Relaxed structures: Bi3AsS3

In Bi3AsS3, one As atom in 4 was replaced by Ge or Sn. All runs used one cell of 28 atoms, in which the atoms and the lattice relaxed.

Bi3AsS3 (P21/m), relaxed in r2SCAN (our DFT code):
{"group": "P2_1/m", "cell": {"a": 8.308, "b": 4.132, "c": 11.634, "beta": 100.14}, "sites": [["As", "2e", 0.3314, 0.75, 0.3538], ["Bi", "2e", 0.0972, 0.25, 0.3512], ["Bi", "2e", 0.274, 0.75, 0.1045], ["Bi", "2e", 0.3942, 0.75, 0.6495], ["S", "2e", 0.0491, 0.25, 0.1242], ["S", "2e", 0.1742, 0.25, 0.6273], ["S", "2e", 0.4806, 0.75, 0.872]]}

Bi3AsS3 (P21/m), relaxed in LDA (CP2K):
{"group": "P2_1/m", "cell": {"a": 8.02, "b": 4.101, "c": 11.256, "beta": 100.1}, "sites": [["As", "2e", 0.3398, 0.75, 0.3576], ["Bi", "2e", 0.0871, 0.25, 0.356], ["Bi", "2e", 0.2724, 0.75, 0.0951], ["Bi", "2e", 0.4046, 0.75, 0.6456], ["S", "2e", 0.042, 0.25, 0.1208], ["S", "2e", 0.1583, 0.25, 0.6257], ["S", "2e", 0.4785, 0.75, 0.8789]]}

Ge substituting for As in Bi3AsS3 (P21/m), 1 in 4, relaxed in r2SCAN (our DFT code):
28
Lattice="0 -8.2323 0 8.2775 -4.1162 -0.4954 -1.3341 4.1162 11.5322" pbc="T T T"
Bi 2.141 -7.191 1.051
Bi 2.141 -3.1 1.051
S 4.129 -9.261 1.228
S 4.134 -5.145 1.251
S 0.242 -5.145 1.42
S 0.237 -1.029 1.401
Bi 4.54 -9.261 3.746
Bi 4.539 -5.145 3.819
As 2.271 -7.207 3.91
S 6.349 -7.2 3.882
As 2.271 -3.084 3.91
S 6.349 -3.091 3.882
Bi 0.336 -5.145 4.011
Bi 0.321 -1.029 3.998
Bi 6.597 -7.171 7.017
Bi 6.597 -3.12 7.017
Ge 4.628 -5.145 7.098
S 0.566 -1.029 7.137
As 4.695 -1.029 7.12
S 0.587 -5.145 7.162
Bi 2.422 -7.173 7.288
Bi 2.422 -3.117 7.288
S 6.718 -7.194 9.614
S 6.718 -3.096 9.614
S 2.807 -3.069 9.823
S 2.807 1.011 9.823
Bi 4.8 -5.145 9.971
Bi 4.843 -1.029 9.981

Ge substituting for As in Bi3AsS3 (P21/m), 1 in 4, relaxed in PBEsol (our DFT code):
28
Lattice="0 -8.2073 0 8.06 -4.1037 -0.4691 -1.2817 4.1037 11.2105" pbc="T T T"
Bi 2.108 -7.172 0.897
Bi 2.108 -3.087 0.897
S 4.053 -9.233 1.131
S 4.064 -5.13 1.154
S 0.23 -5.13 1.338
S 0.217 -1.026 1.324
Bi 4.367 -1.026 3.706
As 2.297 -7.183 3.823
S 6.321 -7.178 3.775
Bi 4.36 -5.13 3.781
As 2.297 -3.076 3.823
S 6.321 -3.081 3.775
Bi 0.258 -5.13 3.947
Bi 0.252 -1.026 3.933
Bi 6.478 -7.151 6.8
Bi 6.478 -3.108 6.8
Ge 4.467 -5.13 6.911
S 0.456 -1.026 6.95
As 4.496 -1.026 6.91
Bi 2.4 -7.159 7.02
S 0.469 -5.13 6.955
Bi 2.4 -3.1 7.02
S 6.578 -7.184 9.408
S 6.578 -3.075 9.408
S 2.728 -3.07 9.614
S 2.728 1.018 9.614
Bi 4.707 -5.13 9.83
Bi 4.682 -1.026 9.838

Ge substituting for As in Bi3AsS3 (P21/m), 1 in 4, relaxed in LDA (CP2K):
28
Lattice="0 -8.1653 0 8.0389 -4.0826 -0.4781 -1.2948 4.0826 11.143" pbc="T T T"
Bi 2.083 -7.135 0.901
Bi 2.083 -3.072 0.901
S 4.035 -9.186 1.116
S 4.051 -5.103 1.135
S 0.205 -5.103 1.335
S 0.195 -1.021 1.318
S 6.295 -7.14 3.737
Bi 4.314 -5.103 3.749
S 6.295 -3.066 3.737
Bi 4.318 -1.021 3.684
As 2.276 -7.146 3.798
As 2.276 -3.06 3.798
Bi 0.235 -5.103 3.942
Bi 0.232 -1.021 3.927
Bi 6.471 -7.112 6.726
Bi 6.471 -3.094 6.726
S 0.468 -5.103 6.911
Ge 4.461 -5.103 6.866
S 0.443 -1.021 6.902
As 4.476 -1.021 6.853
Bi 2.421 -7.116 6.976
Bi 2.421 -3.09 6.976
S 6.559 -7.143 9.333
S 6.559 -3.063 9.333
S 2.708 -3.053 9.557
S 2.708 1.012 9.557
Bi 4.685 -5.103 9.764
Bi 4.675 -1.021 9.752

Sn substituting for As in Bi3AsS3 (P21/m), 1 in 4, relaxed in r2SCAN (our DFT code):
28
Lattice="0 -8.2889 0 8.371 -4.1444 -0.5626 -1.4404 4.1444 11.5802" pbc="T T T"
Bi 2.11 -7.245 1.049
Bi 2.11 -3.116 1.049
S 4.097 -9.325 1.204
S 4.099 -5.181 1.177
S 0.224 -5.181 1.427
S 0.212 -1.036 1.401
Bi 4.581 -9.325 3.716
Bi 4.594 -5.181 3.717
S 6.368 -7.259 3.816
S 6.368 -3.102 3.816
As 2.26 -7.253 3.902
As 2.26 -3.108 3.902
Bi 0.342 -5.181 4.018
Bi 0.329 -1.036 3.997
Bi 6.674 -7.305 6.981
Sn 4.637 -5.181 7.033
Bi 6.674 -3.056 6.981
As 4.703 -1.036 7.096
S 0.607 -5.181 7.2
S 0.502 -1.036 7.173
Bi 2.361 -3.083 7.334
Bi 2.361 1.01 7.334
S 6.688 -7.23 9.593
S 6.688 -3.131 9.593
S 2.79 -3.08 9.857
S 2.79 1.008 9.857
Bi 4.866 -1.036 9.956
Bi 4.734 -5.181 10.065

Sn substituting for As in Bi3AsS3 (P21/m), 1 in 4, relaxed in PBEsol (our DFT code):
28
Lattice="0 -8.3241 0 8.079 -4.162 -0.4843 -1.3083 4.162 11.1869" pbc="T T T"
Bi 2.063 -7.29 0.876
Bi 2.063 -3.115 0.876
S 4.009 -9.365 1.111
S 4.022 -5.203 1.073
S 0.203 -1.041 1.293
S 0.22 -5.203 1.353
S 6.325 -7.295 3.73
Bi 4.303 -5.203 3.66
S 6.325 -3.11 3.73
Bi 4.337 -1.041 3.722
As 2.277 -7.291 3.801
As 2.277 -3.114 3.801
Bi 0.204 -1.041 3.925
Bi 0.226 -5.203 4.004
Bi 6.58 -7.311 6.73
Bi 6.58 -3.094 6.73
As 4.483 -1.041 6.846
S 0.511 -5.203 6.933
Sn 4.461 -5.203 6.857
S 0.354 -1.041 6.898
Bi 2.403 -3.068 7.035
Bi 2.403 0.987 7.035
S 6.557 -7.25 9.368
S 6.557 -3.155 9.368
S 2.792 -3.124 9.625
S 2.792 1.043 9.625
Bi 4.734 -1.041 9.767
Bi 4.731 -5.203 10.067

Sn substituting for As in Bi3AsS3 (P21/m), 1 in 4, relaxed in LDA (CP2K):
28
Lattice="0 -8.2639 0 8.0743 -4.132 -0.4724 -1.2954 4.132 11.1222" pbc="T T T"
Bi 2.067 -7.236 0.887
Bi 2.067 -3.094 0.887
S 4.016 -9.297 1.119
S 4.035 -5.165 1.08
S 0.226 -5.165 1.338
S 0.203 -1.033 1.28
S 6.286 -7.238 3.704
Bi 4.35 -5.165 3.652
S 6.286 -3.092 3.704
Bi 4.363 -1.033 3.71
As 2.261 -7.236 3.793
As 2.261 -3.094 3.793
Bi 0.249 -1.033 3.9
Bi 0.27 -5.165 3.981
Bi 6.572 -7.246 6.683
Bi 6.572 -3.083 6.683
Sn 4.446 -5.165 6.839
As 4.462 -1.033 6.817
S 0.49 -5.165 6.895
S 0.335 -1.033 6.862
Bi 2.422 -3.052 7.005
Bi 2.422 0.986 7.005
S 6.581 -7.204 9.31
S 6.581 -3.126 9.31
S 2.793 -3.097 9.585
S 2.793 1.031 9.585
Bi 4.747 -1.033 9.705
Bi 4.749 -5.165 9.983
